Crystal record: Co2AgCu3 (Pm)

This crystal was derived from Ni2AgCu3 (Pm; itself made from Cu by substitution) by replacing Ni by Co.

How was it computed?
VASP relaxed the cell in PBEsol, with PBE PAW potentials (Co, Cu, Ag), a 500 eV cutoff, Gaussian smearing of 0.1 eV. A copy was also relaxed with the machine-learned potential MACE-MPA-0.

Computing times, on virtual CPUs of a shared server
Method | k-points | One run
PBEsol (VASP) | 9×15×6 | 4.6 min on 4 CPUs
MACE-MPA-0 | n/a | under 1 s on 1 CPU
One run is the wall time to compute the 6-atom cell from scratch, at fixed geometry with those k-points, plus any analysis of its bands, orbitals and charges, which differs between methods.

The density of states is a broadened average over interpolated bands, and can be 20% or more from the value at the Fermi level itself. Bulk Co2AgCu3 was computed with parallel spins. At its relaxed geometry under PBEsol, one antiparallel start ends about 150 meV per magnetic atom higher, and no other order was tried.

Where are the atoms?
The crystal is monoclinic, Pm (No. 6), with a = 4.383 Å, b = 2.579 Å, c = 6.356 Å, β = 91.2°. Its sites are Co 1a (0.990, 0, 0.987), 1b (0.510, 1/2, 0.997); Cu 1b (0.825, 1/2, 0.669), 1a (0.669, 0, 0.329), 1a (0.335, 0, 0.684); Ag 1b (0.170, 1/2, 0.335).

What does the calculation predict?
Property | Method and value
Formation energy (eV/atom) | PBEsol gives 0.209, MACE-MPA-0 gives 0.213
Spin moment per atom (μB) | PBEsol gives 0.50
Volume per atom (Å³) | PBEsol gives 11.97, MACE-MPA-0 gives 12.69
Bulk modulus (GPa) | MACE-MPA-0 gives 135
Density of states at E_F (states/eV per atom) | PBEsol gives 0.81

It has no band gap in PBEsol, and the states at the Fermi level are mainly Co d. Local-orbital PBE in the program CP2K has no result, as it didn't converge within the allowed steps.

What is known of its stability?
At 0 K, MACE-MPA-0 finds no imaginary vibration in a supercell of 48 atoms. In PBEsol it is unstable against its elements.